Computed properties of CuSbOS (R3m)

The starting structure is that of FeO (R-3m), with Fe replaced by equal parts of Cu and Sb and half of the O replaced by S in one ordered arrangement.

Method
We optimised the atoms and lattice with plane-wave PBE in VASP, keeping the symmetry. We then ran PBE+U+D3 (GPAW; U = 5.0 eV on Cu 3d) on the result. For comparison we relaxed it with the machine-learned potential SevenNet-0.

Computing times, on virtual CPUs of a shared server
Method | k-points | One run
PBE (VASP) | 8×8×8 | not given
PBE+U+D3 (GPAW) | 8×8×8 | 2.3 min on 2 CPUs
r2SCAN (VASP) | 8×8×8 | not given
SevenNet-0 | n/a | under 1 s on 1 CPU
One run is the wall time to compute the 4-atom cell from scratch, at fixed geometry with those k-points, plus any analysis of its bands, orbitals and charges, which differs between methods.

A machine-learned potential finds that this structure, once disturbed, distorts and gains at least 53 meV per atom. The formation energy's elemental references include the S8 molecule. In PBE, the conduction edge lies off the points of symmetry and was only roughly located, which at times puts the electron mass 10% or more off.

Structure
data_CuSbOS
_symmetry_space_group_name_H-M 'R3m'
_symmetry_Int_Tables_number 160
_cell_length_a 3.903
_cell_length_b 3.903
_cell_length_c 16.116
_cell_angle_alpha 90
_cell_angle_beta 90
_cell_angle_gamma 120
loop_
_atom_site_label
_atom_site_fract_x
_atom_site_fract_y
_atom_site_fract_z
O1 0 0 0.7042
S1 0 0 0.198
Cu1 0 0 0.5539
Sb1 0 0 0.0439

Properties
Property | PBE | PBE+U+D3 | SevenNet-0
Band gap (eV) | 0.65 | 0.93 | n/a
Formation energy (eV/atom) | −0.521 | n/a | −0.502
Volume per atom (Å³) | 17.72 | n/a | 18.57
Mean static permittivity | 22.3 | n/a | n/a
Bulk modulus (GPa) | 71 | n/a | 49
Harmonic-mean electron mass (m_e) | 0.576 | 0.581 | n/a

In PBE the gap is indirect; the valence edge is mainly Cu d and S p.

Stability
At 0 K, PBE finds no imaginary vibration at the zone centre, though SevenNet-0 finds it unstable, with imaginary vibration in a supercell of 32 atoms (down to 127i cm⁻¹).